Cubic LaYAg2 from first principles

The starting structure is a calculated one from the Alexandria database (agm002750223).

r2SCAN: meta-GGA DFT (our DFT code), gave the structure
HSE06: hybrid DFT (our DFT code), at the r2SCAN geometry
PBEsol: plane-wave DFT (our DFT code), relaxed for itself
PET-MAD-S 1.6: machine-learned potential, relaxed for itself

Computing times, on virtual CPUs of a shared AMD EPYC server
Method | k-points | One run
r2SCAN (our DFT code) | 9×9×9 | 20 s on 1 CPU
r2SCAN (VASP) | 9×9×9 | not given
PBEsol (our DFT code) | 9×9×9 | 12 s on 1 CPU
r2SCAN+SOC (our DFT code) | 9×9×9 | 45 s on 1 CPU
HSE06 (our DFT code) | 9×9×9 | 32 s on 8 CPUs
PET-MAD-S 1.6 | n/a | under 1 s on 1 CPU
One run is the wall time to compute the 4-atom cell from scratch, at fixed geometry with those k-points, plus any analysis of its bands, orbitals and charges, which differs between methods.

The Fermi velocity is from interpolated bands, which at times puts it 10 to 20% too low. HSE06 tends to make a metal's bands too wide and its moments too large, so a GGA is often nearer to measurement. The density of states is a broadened average over interpolated bands, and can be 20% or more from the value at the Fermi level itself.

The crystal is cubic (Fm-3m). Its primitive cell in POSCAR format:
LaYAg2
1.0
0 3.7293 3.7293
3.7293 0 3.7293
3.7293 3.7293 0
Y Ag La
1 2 1
Direct
0.5 0.5 0.5
0.25 0.25 0.25
0.75 0.75 0.75
0 0 0

At 0 K, PBEsol finds no imaginary vibration at the zone centre.

Formation energy (eV/atom): r2SCAN gives −0.283, PBEsol gives −0.267, PET-MAD-S 1.6 gives −0.288
Volume per atom (Å³): r2SCAN gives 25.93, PBEsol gives 24.85, PET-MAD-S 1.6 gives 25.87
Bulk modulus (GPa): PBEsol gives 65, PET-MAD-S 1.6 gives 54
Density of states at E_F (states/eV per atom): r2SCAN gives 0.69, HSE06 gives 0.56, PBEsol gives 0.88
Shear modulus (GPa): PBEsol gives 20, PET-MAD-S 1.6 gives 17
Debye temperature from elasticity (K): PBEsol gives 190, PET-MAD-S 1.6 gives 176
Highest phonon at Γ (cm⁻¹): PBEsol gives 124, PET-MAD-S 1.6 gives 120
Mean Fermi velocity (10⁵ m/s): r2SCAN gives 4.0, HSE06 gives 4.7, PBEsol gives 3.3

It has no band gap in r2SCAN. It has none in HSE06 either.